Relaxed structures: K3GaP2

Films of K3GaP2 with (110) faces were cut to different thicknesses. Each has the bulk's composition, and bare surfaces. Indices refer to the conventional cell of the ordered crystal (C2/c). The in-plane lattice was held at the bulk's, and all atoms relaxed.

The (110) surface of K3GaP2 (C2/c), 7.3 Å film, relaxed in PBE (Quantum ESPRESSO):
12
Lattice="7.8771 -0.0017 0 -1.864 7.8977 0 0 0 18.258" pbc="T T F"
P 0.862 2.737 6.763
K 2.951 5.141 6.9
K -0.806 5.351 7.448
Ga 2.078 1.144 7.568
K 6.085 1.354 8.135
P 1.38 7.476 8.583
P 4.632 5.253 9.675
K 1.791 3.477 10.123
Ga 5.798 3.687 10.69
K -1.059 7.379 10.81
K 3.061 7.587 11.358
P 7.014 2.094 11.495

The (110) surface of K3GaP2 (C2/c), 14.6 Å film, relaxed in PBE (Quantum ESPRESSO):
24
Lattice="7.8771 -0.0017 0 -1.864 7.8977 0 0 0 25.5386" pbc="T T F"
P 0.92 2.705 6.92
K 3.083 5.03 6.892
K -0.695 5.367 7.401
Ga 2.201 1.089 7.577
K 6.164 1.323 8.245
P 1.547 7.399 8.475
P 4.813 5.138 9.659
K 1.853 3.46 10.16
Ga 5.939 3.646 10.778
K -0.8 7.318 10.948
K 3.09 7.362 11.375
P 7.069 2.048 11.73
P 0.806 7.616 13.808
K 4.785 2.301 14.164
K 0.798 2.348 14.59
Ga 1.936 6.018 14.76
K 6.022 6.204 15.379
P 3.062 4.526 15.879
P 6.328 2.265 17.063
K 3.575 0.444 17.294
Ga 7.539 0.677 17.962
K 0.693 4.298 18.138
K 4.792 4.634 18.647
P -0.922 6.96 18.618

The (110) surface of K3GaP2 (C2/c), 21.8 Å film, relaxed in PBE (Quantum ESPRESSO):
36
Lattice="7.8771 -0.0017 0 -1.864 7.8977 0 0 0 32.8192" pbc="T T F"
P 0.837 2.776 6.887
K 3.005 5.099 6.891
K -0.771 5.437 7.385
Ga 2.114 1.156 7.54
K 6.048 1.454 8.197
P 1.467 7.478 8.448
P 4.754 5.145 9.649
K 1.802 3.476 10.148
Ga 5.883 3.677 10.799
K -0.868 7.357 10.93
K 3.037 7.429 11.325
P 7.031 2.092 11.753
P 0.764 7.693 13.784
K 4.831 2.3 14.254
K 0.897 2.492 14.537
Ga 1.951 6.098 14.662
K 5.904 6.543 15.345
P 3.145 4.676 15.791
P 6.593 1.923 17.029
K 3.834 0.056 17.474
Ga -0.09 0.502 18.157
K 0.964 4.109 18.282
K 4.907 4.299 18.565
P -0.767 6.806 19.035
P 2.707 4.507 21.066
K 4.837 7.068 21.495
K 0.865 7.142 21.889
Ga 3.855 2.922 22.02
K 0.059 3.125 22.671
P 4.984 1.454 23.17
P -1.47 7.02 24.371
K 3.69 5.145 24.622
Ga -0.253 5.444 25.279
K 2.631 1.164 25.434
K 6.733 1.5 25.928
P 1.024 3.825 25.932
